Relaxed structures: YGaPb

In YGaPb, every Pb atom was replaced by Ge or Sn. Each began in the structure of YGaPb, and the atoms and the lattice relaxed within its symmetry.

YGaGe (P-62m), held on the lattice of YGaPb, relaxed in PBEsol (VASP):
{"group": "P-62m", "cell": {"a": 7.674, "c": 4.24}, "sites": [["Ga", "1b", 0, 0, 0.5], ["Ga", "2c", "1/3", "2/3", 0], ["Ge", "3f", 0, 0.2966, 0], ["Y", "3g", 0, 0.6185, 0.5]]}
